Relaxed structures: Cr5B3

Shear strain was applied to Cr5B3 between [001] and [100]. The strain is the decrease of the right angle between them, in hundredths of a radian. Only the atoms relaxed in the strained cells.

Cr5B3 (I4/mcm), +1.12% shear strain between [001] and [100], relaxed in r2SCAN:
{"group": "C2/c", "cell": {"a": 11.195, "b": 5.41, "c": 5.41, "beta": 118.25}, "sites": [["B", "4e", 0, 0.2497, 0.25], ["B", "8f", 0.2498, 0.132, 0.1179], ["Cr", "4d", 0.25, 0.25, 0.5], ["Cr", "8f", 0.1041, 0.079, 0.6833], ["Cr", "8f", 0.1042, 0.4217, 0.0261]]}

Cr5B3 (I4/mcm), +1.12% shear strain between [001] and [100], relaxed in PBEsol:
{"group": "C2/c", "cell": {"a": 11.169, "b": 5.386, "c": 5.386, "beta": 118.19}, "sites": [["B", "4e", 0, 0.2497, 0.25], ["B", "8f", 0.2498, 0.1314, 0.1184], ["Cr", "4d", 0.25, 0.25, 0.5], ["Cr", "8f", 0.1037, 0.0795, 0.6834], ["Cr", "8f", 0.1038, 0.4211, 0.0252]]}

Cr5B3 (I4/mcm), +1.12% shear strain between [001] and [100], relaxed in HSE06:
{"group": "C2/c", "cell": {"a": 11.09, "b": 5.385, "c": 5.385, "beta": 118.41}, "sites": [["B", "4e", 0, 0.2497, 0.25], ["B", "8f", 0.2498, 0.1315, 0.1183], ["Cr", "4d", 0.25, 0.25, 0.5], ["Cr", "8f", 0.1043, 0.0782, 0.6827], ["Cr", "8f", 0.1045, 0.4225, 0.0271]]}

Cr5B3 (I4/mcm), +2.25% shear strain between [001] and [100], relaxed in r2SCAN:
{"group": "C2/c", "cell": {"a": 11.142, "b": 5.41, "c": 5.41, "beta": 117.75}, "sites": [["B", "4e", 0, 0.2494, 0.25], ["B", "8f", 0.2497, 0.132, 0.1178], ["Cr", "4d", 0.25, 0.25, 0.5], ["Cr", "8f", 0.104, 0.0793, 0.6838], ["Cr", "8f", 0.1043, 0.422, 0.0268]]}

Cr5B3 (I4/mcm), +2.25% shear strain between [001] and [100], relaxed in PBEsol:
{"group": "C2/c", "cell": {"a": 11.116, "b": 5.386, "c": 5.386, "beta": 117.69}, "sites": [["B", "4e", 0, 0.2494, 0.25], ["B", "8f", 0.2497, 0.1315, 0.1183], ["Cr", "4d", 0.25, 0.25, 0.5], ["Cr", "8f", 0.1036, 0.0799, 0.6839], ["Cr", "8f", 0.1039, 0.4215, 0.0258]]}

Cr5B3 (I4/mcm), +2.25% shear strain between [001] and [100], relaxed in HSE06:
{"group": "C2/c", "cell": {"a": 11.037, "b": 5.385, "c": 5.385, "beta": 117.91}, "sites": [["B", "4e", 0, 0.2494, 0.25], ["B", "8f", 0.2497, 0.1316, 0.1182], ["Cr", "4d", 0.25, 0.25, 0.5], ["Cr", "8f", 0.1042, 0.0786, 0.683], ["Cr", "8f", 0.1045, 0.4229, 0.0277]]}

Cr5B3 (I4/mcm), +3.38% shear strain between [001] and [100], relaxed in r2SCAN:
{"group": "C2/c", "cell": {"a": 11.089, "b": 5.41, "c": 5.411, "beta": 117.25}, "sites": [["B", "4e", 0, 0.2491, 0.25], ["B", "8f", 0.2495, 0.132, 0.1176], ["Cr", "4d", 0.25, 0.25, 0.5], ["Cr", "8f", 0.104, 0.0797, 0.6843], ["Cr", "8f", 0.1044, 0.4224, 0.0274]]}

Cr5B3 (I4/mcm), +3.38% shear strain between [001] and [100], relaxed in PBEsol:
{"group": "C2/c", "cell": {"a": 11.063, "b": 5.386, "c": 5.387, "beta": 117.18}, "sites": [["B", "4e", 0, 0.2491, 0.25], ["B", "8f", 0.2495, 0.1315, 0.1182], ["Cr", "4d", 0.25, 0.25, 0.5], ["Cr", "8f", 0.1035, 0.0802, 0.6844], ["Cr", "8f", 0.104, 0.4218, 0.0265]]}

Cr5B3 (I4/mcm), +3.38% shear strain between [001] and [100], relaxed in HSE06:
{"group": "C2/c", "cell": {"a": 10.984, "b": 5.385, "c": 5.386, "beta": 117.41}, "sites": [["B", "4e", 0, 0.2491, 0.25], ["B", "8f", 0.2495, 0.1316, 0.1181], ["Cr", "4d", 0.25, 0.25, 0.5], ["Cr", "8f", 0.1041, 0.079, 0.6834], ["Cr", "8f", 0.1046, 0.4232, 0.0284]]}
